Relaxed structures: TaNb2N3

One point defect at a time was put into TaNb2N3: N vacancy (site 1 of 4); N vacancy (site 2 of 4); Ta vacancy. The perfect cell has 48 atoms. Its lattice was held, and the atoms relaxed.

A neutral N vacancy (site 1 of 4) in TaNb2N3 (P-3m1), 48-atom cell, relaxed in r2SCAN:
{"group": "P3m1", "cell": {"a": 5.925, "c": 16.789}, "sites": [["N", "1b", "1/3", "2/3", 0.0015], ["N", "1b", "1/3", "2/3", 0.331], ["N", "1b", "1/3", "2/3", 0.4992], ["N", "1b", "1/3", "2/3", 0.6665], ["N", "1b", "1/3", "2/3", 0.8347], ["N", "3d", 0.3301, 0.165, 0.001], ["N", "3d", 0.3332, 0.1666, 0.4992], ["N", "3d", 0.3332, 0.1666, 0.6666], ["N", "3d", 0.3335, 0.1668, 0.8349], ["N", "3d", 0.3342, 0.1671, 0.1661], ["N", "3d", 0.3359, 0.168, 0.3328], ["Nb", "1a", 0, 0, 0.4151], ["Nb", "1a", 0, 0, 0.7497], ["Nb", "1c", "2/3", "1/3", 0.2498], ["Nb", "1c", "2/3", "1/3", 0.5829], ["Nb", "3d", 0.1658, 0.3316, 0.2484], ["Nb", "3d", 0.1667, 0.3334, 0.5827], ["Nb", "3d", 0.5, 0, 0.7499], ["Nb", "3d", 0.5001, 0.0002, 0.4157], ["Ta", "1a", 0, 0, 0.0848], ["Ta", "1c", "2/3", "1/3", 0.9181], ["Ta", "3d", 0.1666, 0.3332, 0.9173], ["Ta", "3d", 0.5004, 0.0008, 0.0855]]}

A neutral N vacancy (site 1 of 4) in TaNb2N3 (P-3m1), 48-atom cell, relaxed in PBEsol:
{"group": "P3m1", "cell": {"a": 5.908, "c": 16.572}, "sites": [["N", "1a", 0, 0, 0.0017], ["N", "1a", 0, 0, 0.331], ["N", "1a", 0, 0, 0.4992], ["N", "1a", 0, 0, 0.6664], ["N", "1a", 0, 0, 0.8344], ["N", "3d", 0.0002, 0.5001, 0.8345], ["N", "3d", 0.0008, 0.5004, 0.1665], ["N", "3d", 0.0027, 0.5013, 0.3333], ["N", "3d", 0.5, 0, 0.4992], ["N", "3d", 0.5001, 0.0001, 0.6664], ["N", "3d", 0.5017, 0.0033, 0.0007], ["Nb", "1b", "1/3", "2/3", 0.2499], ["Nb", "1b", "1/3", "2/3", 0.5829], ["Nb", "1c", "2/3", "1/3", 0.4152], ["Nb", "1c", "2/3", "1/3", 0.7494], ["Nb", "3d", 0.1667, 0.3333, 0.7497], ["Nb", "3d", 0.1667, 0.3335, 0.4156], ["Nb", "3d", 0.3333, 0.1666, 0.5826], ["Nb", "3d", 0.3354, 0.1677, 0.2485], ["Ta", "1b", "1/3", "2/3", 0.9181], ["Ta", "1c", "2/3", "1/3", 0.0851], ["Ta", "3d", 0.1671, 0.3342, 0.0858], ["Ta", "3d", 0.3334, 0.1667, 0.9173]]}

A neutral N vacancy (site 2 of 4) in TaNb2N3 (P-3m1), 48-atom cell, relaxed in r2SCAN:
{"group": "P-3m1", "cell": {"a": 5.925, "c": 16.789}, "sites": [["N", "1b", 0, 0, 0.5], ["N", "2c", 0, 0, 0.1639], ["N", "2c", 0, 0, 0.3326], ["N", "3e", 0, 0.5, 0], ["N", "3f", 0, 0.5, 0.5], ["N", "6i", 0.0001, 0.5, 0.3325], ["N", "6i", 0.0028, 0.5014, 0.8351], ["Nb", "2d", "1/3", "2/3", 0.2487], ["Nb", "2d", "1/3", "2/3", 0.5834], ["Nb", "6i", 0.1667, 0.3333, 0.4164], ["Nb", "6i", 0.1667, 0.3334, 0.7506], ["Ta", "2d", "1/3", "2/3", 0.9173], ["Ta", "6i", 0.1672, 0.3345, 0.0814]]}

A neutral N vacancy (site 2 of 4) in TaNb2N3 (P-3m1), 48-atom cell, relaxed in PBEsol:
{"group": "P-3m1", "cell": {"a": 5.908, "c": 16.572}, "sites": [["N", "1b", 0, 0, 0.5], ["N", "2c", 0, 0, 0.1641], ["N", "2c", 0, 0, 0.3328], ["N", "3e", 0, 0.5, 0], ["N", "3f", 0, 0.5, 0.5], ["N", "6i", 0.0001, 0.5, 0.3328], ["N", "6i", 0.0027, 0.5013, 0.8345], ["Nb", "2d", "1/3", "2/3", 0.2489], ["Nb", "2d", "1/3", "2/3", 0.5833], ["Nb", "6i", 0.1667, 0.3333, 0.4164], ["Nb", "6i", 0.1667, 0.3334, 0.7505], ["Ta", "2d", "1/3", "2/3", 0.9173], ["Ta", "6i", 0.1672, 0.3344, 0.0815]]}

A neutral Ta vacancy in TaNb2N3 (P-3m1), 48-atom cell, relaxed in r2SCAN:
{"group": "P3m1", "cell": {"a": 5.925, "c": 16.789}, "sites": [["N", "1b", "1/3", "2/3", 0.0042], ["N", "1b", "1/3", "2/3", 0.1615], ["N", "1b", "1/3", "2/3", 0.3293], ["N", "1b", "1/3", "2/3", 0.4989], ["N", "1b", "1/3", "2/3", 0.6678], ["N", "1b", "1/3", "2/3", 0.8381], ["N", "3d", 0.329, 0.1645, 0.8368], ["N", "3d", 0.3294, 0.1647, 0.3306], ["N", "3d", 0.3331, 0.1666, 0.4989], ["N", "3d", 0.3332, 0.1666, 0.6678], ["N", "3d", 0.3449, 0.1725, 0.001], ["N", "3d", 0.3456, 0.1728, 0.165], ["Nb", "1a", 0, 0, 0.415], ["Nb", "1a", 0, 0, 0.7513], ["Nb", "1c", "2/3", "1/3", 0.2492], ["Nb", "1c", "2/3", "1/3", 0.5832], ["Nb", "3d", 0.0003, 0.5001, 0.4146], ["Nb", "3d", 0.0003, 0.5002, 0.7518], ["Nb", "3d", 0.1657, 0.3313, 0.245], ["Nb", "3d", 0.1667, 0.3333, 0.5832], ["Ta", "1c", "2/3", "1/3", 0.9176], ["Ta", "3d", 0.1656, 0.3312, 0.9218], ["Ta", "3d", 0.5083, 0.0166, 0.0835]]}

A neutral Ta vacancy in TaNb2N3 (P-3m1), 48-atom cell, relaxed in PBEsol:
{"group": "P3m1", "cell": {"a": 5.908, "c": 16.572}, "sites": [["N", "1b", "1/3", "2/3", 0.0034], ["N", "1b", "1/3", "2/3", 0.1627], ["N", "1b", "1/3", "2/3", 0.33], ["N", "1b", "1/3", "2/3", 0.4991], ["N", "1b", "1/3", "2/3", 0.6674], ["N", "1b", "1/3", "2/3", 0.8372], ["N", "3d", 0.3288, 0.1644, 0.836], ["N", "3d", 0.3292, 0.1646, 0.3312], ["N", "3d", 0.3333, 0.1666, 0.4991], ["N", "3d", 0.3333, 0.1667, 0.6674], ["N", "3d", 0.3437, 0.1719, 0.0005], ["N", "3d", 0.3441, 0.1721, 0.1659], ["Nb", "1a", 0, 0, 0.4154], ["Nb", "1a", 0, 0, 0.7508], ["Nb", "1c", "2/3", "1/3", 0.2497], ["Nb", "1c", "2/3", "1/3", 0.5831], ["Nb", "3d", 0.0002, 0.5001, 0.4149], ["Nb", "3d", 0.0002, 0.5001, 0.7513], ["Nb", "3d", 0.1656, 0.3313, 0.2455], ["Nb", "3d", 0.1667, 0.3334, 0.5831], ["Ta", "1c", "2/3", "1/3", 0.917], ["Ta", "3d", 0.1655, 0.3311, 0.9214], ["Ta", "3d", 0.5067, 0.0135, 0.0837]]}
